Relaxed structures: TiWN

Biaxial strain was applied to TiWN in the (0001) plane. Positive strain is tensile. The atoms and the rest of the lattice relaxed, so that the only stress is the imposed one.

TiWN (P31m), -2.4% biaxial strain in the (0001) plane, relaxed in PBE (VASP):
{"group": "P31m", "cell": {"a": 5.016, "c": 4.913}, "sites": [["N", "1a", 0, 0, 0.0009], ["N", "2b", "1/3", "2/3", 0.5032], ["Ti", "3c", 0, 0.3337, 0.7527], ["W", "3c", 0, 0.6659, 0.2449]]}

TiWN (P31m), -1.2% biaxial strain in the (0001) plane, relaxed in PBE (VASP):
{"group": "P31m", "cell": {"a": 5.078, "c": 4.858}, "sites": [["N", "1a", 0, 0, 0.0012], ["N", "2b", "1/3", "2/3", 0.5031], ["Ti", "3c", 0, 0.3334, 0.7519], ["W", "3c", 0, 0.667, 0.2457]]}

TiWN (P31m), +1.2% biaxial strain in the (0001) plane, relaxed in PBE (VASP):
{"group": "P31m", "cell": {"a": 5.201, "c": 4.762}, "sites": [["N", "1a", 0, 0, 0.0013], ["N", "2b", "1/3", "2/3", 0.5023], ["Ti", "3c", 0, 0.3332, 0.7506], ["W", "3c", 0, 0.6694, 0.2474]]}

TiWN (P31m), +2.4% biaxial strain in the (0001) plane, relaxed in PBE (VASP):
{"group": "P31m", "cell": {"a": 5.263, "c": 4.72}, "sites": [["N", "1a", 0, 0, 0.0013], ["N", "2b", "1/3", "2/3", 0.5017], ["Ti", "3c", 0, 0.3335, 0.7502], ["W", "3c", 0, 0.6705, 0.2482]]}

TiWN (P31m), +2.4% biaxial strain in the (0001) plane, other dimensions held, relaxed in PBE (VASP):
{"group": "P31m", "cell": {"a": 5.263, "c": 4.807}, "sites": [["N", "1a", 0, 0, 0.0037], ["N", "2b", "1/3", "2/3", 0.5008], ["Ti", "3c", 0, 0.333, 0.75], ["W", "3c", 0, 0.6702, 0.2483]]}
